Orthorhombic Cs4HF2Br from first principles

This crystal was modelled from Cs4H3Br (Pmmm) by replacing 66.7% of the H by F in an ordered pattern.

Method
We optimised the atoms and lattice with plane-wave HSE06 in VASP, keeping the symmetry. For comparison we relaxed it with r2SCAN (VASP) and the machine-learned potential PET-MAD-S 1.6.

Computing times, on virtual CPUs of a shared Intel Xeon server
Method | k-points | One run
HSE06 (VASP) | 4×3×2 | 6.2 min on 8 CPUs
r2SCAN (VASP) | 6×4×3 | 5.2 min on 2 CPUs
rMS-RPBEl (VASP) | 6×4×3 | 5.2 min on 2 CPUs
HSEsol (VASP) | 4×3×2 | 3 min on 12 CPUs
PET-MAD-S 1.6 | n/a | under 1 s on 1 CPU
One run is the wall time to compute the 8-atom cell from scratch, at fixed geometry with those k-points, plus any analysis of its bands, orbitals and charges, which differs between methods. Semilocal runs correct the energies, forces and stresses of HSE06 (VASP) and HSEsol (VASP) for a coarse k-mesh, and a single run's time leaves them out.

A machine-learned potential finds that this structure, once disturbed, distorts and gains at least 44 meV per atom. The formation energy's elemental references include the Br2 molecule. The HSE06 k-mesh is coarse, which can put its gap about 0.05 eV off.

Properties
Property | HSE06 | r2SCAN | PET-MAD-S 1.6
Band gap (eV) | 4.31 | 3.69 | n/a
Formation energy (eV/atom) | −1.821 | −1.943 | −1.951
Volume per atom (Å³) | 35.11 | 34.38 | 34.31
Harmonic-mean electron mass (m_e) | 0.633 | 0.599 | n/a
Harmonic-mean hole mass (m_e) | 1.42 | n/a | n/a

In HSE06 the gap is indirect; the conduction edge is mainly Cs s and Cs d. Local-orbital LDA in the program SIESTA disagrees on the volume per atom, giving 30.22 Å³.

Stability
At 0 K, PBEsol in the program GPAW finds it unstable, with imaginary vibration at the zone centre (down to 64i cm⁻¹).

Structure
{"space_group": "Pmmm (No. 47)", "abc_angstrom": [4.52, 6.708, 9.262], "angles": [90, 90, 90], "sites": [["H", "1e", 0, 0.5, 0], ["F", "2s", 0.5, 0, 0.2321], ["Br", "1g", 0, 0.5, 0.5], ["Cs", "1a", 0, 0, 0], ["Cs", "1c", 0, 0, 0.5], ["Cs", "2t", 0.5, 0.5, 0.2149]]}